Relaxed structures: BaGaP2O8

In BaGaP2O8, one P atom in 6 was replaced by Si or Ge. All runs used one cell of 36 atoms, in which the atoms and the lattice relaxed.

Si substituting for P in BaGaP2O8 (C2/m), 1 in 6, relaxed in r2SCAN:
36
Lattice="-0.5213 0 7.764 8.1195 0 -0.0346 -4.0598 7.7847 0.0173" pbc="T T T"
Ba 4.079 2.586 0
Ba 0.019 5.199 0.018
O 5.488 0 0.888
O 1.468 2.654 0.918
O -2.591 5.13 0.935
P 4.94 0 2.314
P 0.875 2.603 2.322
P 4.935 5.182 2.305
O -0.027 1.352 2.407
O 4.033 6.433 2.39
O 4.057 1.26 2.463
O -0.008 3.863 2.489
O 4.052 3.922 2.471
O -0.003 6.524 2.481
O 5.98 0 3.426
O 1.887 2.549 3.472
O -2.173 5.236 3.49
Ga 7.858 0 3.793
Ga 3.801 2.597 3.892
Ga -0.259 5.187 3.909
O 1.605 0 4.193
O 5.7 2.628 4.265
O 1.64 5.157 4.283
O -0.516 1.323 5.269
O 3.573 1.329 5.307
O -0.506 3.833 5.319
O 3.554 3.951 5.301
O -0.487 6.456 5.324
O 3.544 6.461 5.252
Si 2.653 0 5.432
P -1.402 2.581 5.434
P 2.658 5.204 5.417
O 6.155 2.548 6.817
O 2.096 5.236 6.834
O 2.047 0 6.927
Ba 7.584 0 7.7

Si substituting for P in BaGaP2O8 (C2/m), 1 in 6, relaxed in PBEsol:
36
Lattice="-0.5011 0 7.7311 8.124 0 -0.013 -4.062 7.7735 0.0065" pbc="T T T"
Ba 4.094 2.575 0.02
Ba 0.032 5.198 0.027
O 5.489 0 0.864
O 1.504 2.689 0.898
O -2.558 5.085 0.904
P 4.953 0 2.303
P 0.894 2.607 2.301
P 4.956 5.167 2.294
O 4.054 6.431 2.347
O -0.008 1.343 2.353
O 4.065 1.267 2.454
O -0.006 3.864 2.473
O 4.056 3.909 2.467
O 0.003 6.507 2.46
O 6.001 0 3.417
O 1.888 2.535 3.478
O -2.174 5.239 3.485
Ga -0.238 0 3.79
Ga 3.81 2.59 3.9
Ga -0.252 5.183 3.906
O 1.632 0 4.157
O 5.716 2.634 4.26
O 1.654 5.14 4.266
O -0.495 1.315 5.244
O 3.567 6.459 5.238
O 3.583 1.332 5.327
O -0.498 3.836 5.33
O 3.564 3.937 5.324
O -0.479 6.441 5.333
Si 2.649 0 5.433
P -1.395 2.571 5.421
P 2.667 5.203 5.415
O 6.165 2.51 6.832
O 2.103 5.263 6.839
O 2.018 0 6.926
Ba 7.581 0 7.665

Ge substituting for P in BaGaP2O8 (C2/m), 1 in 6, relaxed in r2SCAN:
36
Lattice="-0.5245 0 7.7757 8.1402 0 -0.0366 -4.0701 7.8058 0.0183" pbc="T T T"
Ba 4.117 2.613 0.025
Ba 0.047 5.193 0.043
O 5.449 0 0.878
O 1.5 2.705 0.953
O -2.57 5.1 0.971
P 4.92 0 2.312
P 0.872 2.604 2.336
P 4.942 5.202 2.318
O 4.018 6.436 2.349
O -0.052 1.369 2.368
O 4.052 1.267 2.48
O -0.002 3.869 2.527
O 4.069 3.937 2.508
O -0.018 6.538 2.499
O 5.98 0 3.405
O 1.87 2.503 3.512
O -2.2 5.303 3.53
Ga 7.843 0 3.74
Ga 3.826 2.607 3.911
Ga -0.244 5.198 3.929
O 1.612 0 3.998
O 5.735 2.656 4.262
O 1.665 5.149 4.28
O -0.506 1.313 5.237
O 3.564 6.493 5.219
O -0.475 3.818 5.326
O 3.595 3.987 5.307
Ge 2.609 0 5.445
O 3.635 1.411 5.369
P -1.385 2.574 5.429
P 2.685 5.231 5.411
O -0.435 6.395 5.387
O 6.2 2.528 6.813
O 2.13 5.278 6.831
O 1.941 0 7.043
Ba 7.515 0 7.685

Ge substituting for P in BaGaP2O8 (C2/m), 1 in 6, relaxed in PBEsol:
36
Lattice="-0.4997 0 7.7444 8.1526 0 -0.0097 -4.0763 7.7914 0.0048" pbc="T T T"
Ba 4.146 2.609 0.051
Ba 0.069 5.182 0.056
O 5.453 0 0.856
O 1.547 2.75 0.939
O -2.529 5.042 0.944
P 4.942 0 2.304
O -0.024 1.36 2.308
P 0.899 2.607 2.318
P 4.975 5.184 2.313
O 4.052 6.431 2.303
O 4.071 1.275 2.476
O 0.004 3.865 2.519
O 4.08 3.926 2.514
O -0.005 6.517 2.481
O 6.013 0 3.397
O 1.878 2.481 3.518
O -2.198 5.311 3.523
Ga 7.885 0 3.724
Ga 3.84 2.599 3.925
Ga -0.237 5.193 3.93
O 1.645 0 3.956
O 5.756 2.661 4.266
O 1.679 5.13 4.271
O -0.484 1.306 5.207
O 3.592 6.486 5.202
O -0.469 3.821 5.341
O 3.607 3.971 5.336
Ge 2.596 0 5.445
O 3.643 1.411 5.395
P -1.378 2.563 5.417
P 2.698 5.228 5.412
O -0.434 6.38 5.399
O 6.219 2.484 6.834
O 2.143 5.308 6.839
O 1.904 0 7.042
Ba 7.509 0 7.652
